Relaxed structures: Ru3Ir

Biaxial strain was applied to Ru3Ir in the (100) plane. Positive strain is tensile. Indices refer to the conventional cell of the ordered crystal (Imm2). On the hexagonal axes of the simpler crystal in which Ru and Ir aren't told apart, (100) is of the type {11-20}. The atoms and the rest of the lattice relaxed, so that the only stress is the imposed one.

Ru3Ir (Imm2), relaxed in PBE (VASP):
{"group": "Imm2", "cell": {"a": 2.729, "b": 8.632, "c": 4.731}, "sites": [["Ir", "2a", 0, 0, 0.6672], ["Ru", "2b", 0, 0.5, 0.6667], ["Ru", "4d", 0, 0.2494, 0.3331]]}

Ru3Ir (Imm2), -1.6% biaxial strain in the (100) plane, relaxed in PBEsol (Quantum ESPRESSO):
{"group": "Imm2", "cell": {"a": 2.729, "b": 8.403, "c": 4.603}, "sites": [["Ir", "2a", 0, 0, 0.6683], ["Ru", "2b", 0, 0.5, 0.6675], ["Ru", "4d", 0, 0.2494, 0.3321]]}

Ru3Ir (Imm2), -1.6% biaxial strain in the (100) plane, relaxed in PBE (VASP):
{"group": "Imm2", "cell": {"a": 2.759, "b": 8.494, "c": 4.655}, "sites": [["Ir", "2a", 0, 0, 0.6682], ["Ru", "2b", 0, 0.5, 0.6676], ["Ru", "4d", 0, 0.2494, 0.3321]]}

Ru3Ir (Imm2), -0.8% biaxial strain in the (100) plane, relaxed in PBEsol (Quantum ESPRESSO):
{"group": "Imm2", "cell": {"a": 2.713, "b": 8.471, "c": 4.641}, "sites": [["Ir", "2a", 0, 0, 0.3323], ["Ru", "2b", 0, 0.5, 0.333], ["Ru", "4d", 0, 0.2494, 0.6674]]}

Ru3Ir (Imm2), -0.8% biaxial strain in the (100) plane, relaxed in PBE (VASP):
{"group": "Imm2", "cell": {"a": 2.743, "b": 8.563, "c": 4.693}, "sites": [["Ir", "2a", 0, 0, 0.6676], ["Ru", "2b", 0, 0.5, 0.6671], ["Ru", "4d", 0, 0.2494, 0.3327]]}

Ru3Ir (Imm2), +0.8% biaxial strain in the (100) plane, relaxed in PBEsol (Quantum ESPRESSO):
{"group": "Imm2", "cell": {"a": 2.686, "b": 8.608, "c": 4.715}, "sites": [["Ir", "2a", 0, 0, 0.6668], ["Ru", "2b", 0, 0.5, 0.6663], ["Ru", "4d", 0, 0.2494, 0.3335]]}

Ru3Ir (Imm2), +0.8% biaxial strain in the (100) plane, relaxed in PBE (VASP):
{"group": "Imm2", "cell": {"a": 2.716, "b": 8.701, "c": 4.769}, "sites": [["Ir", "2a", 0, 0, 0.3333], ["Ru", "2b", 0, 0.5, 0.3336], ["Ru", "4d", 0, 0.2495, 0.6666]]}

Ru3Ir (Imm2), +1.6% biaxial strain in the (100) plane, relaxed in PBEsol (Quantum ESPRESSO):
{"group": "Imm2", "cell": {"a": 2.674, "b": 8.676, "c": 4.753}, "sites": [["Ir", "2a", 0, 0, 0.6664], ["Ru", "2b", 0, 0.5, 0.666], ["Ru", "4d", 0, 0.2494, 0.3338]]}

Ru3Ir (Imm2), +1.6% biaxial strain in the (100) plane, relaxed in PBE (VASP):
{"group": "Imm2", "cell": {"a": 2.704, "b": 8.77, "c": 4.807}, "sites": [["Ir", "2a", 0, 0, 0.3336], ["Ru", "2b", 0, 0.5, 0.3339], ["Ru", "4d", 0, 0.2495, 0.6663]]}

Ru3Ir (Imm2), +1.6% biaxial strain in the (100) plane, other dimensions held, relaxed in PBEsol (Quantum ESPRESSO):
{"group": "Imm2", "cell": {"a": 2.699, "b": 8.676, "c": 4.753}, "sites": [["Ir", "2a", 0, 0, 0.6667], ["Ru", "2b", 0, 0.5, 0.6663], ["Ru", "4d", 0, 0.2495, 0.3335]]}

Ru3Ir (Imm2), +1.6% biaxial strain in the (100) plane, other dimensions held, relaxed in PBE (VASP):
{"group": "Imm2", "cell": {"a": 2.729, "b": 8.77, "c": 4.807}, "sites": [["Ir", "2a", 0, 0, 0.3334], ["Ru", "2b", 0, 0.5, 0.3336], ["Ru", "4d", 0, 0.2495, 0.6665]]}
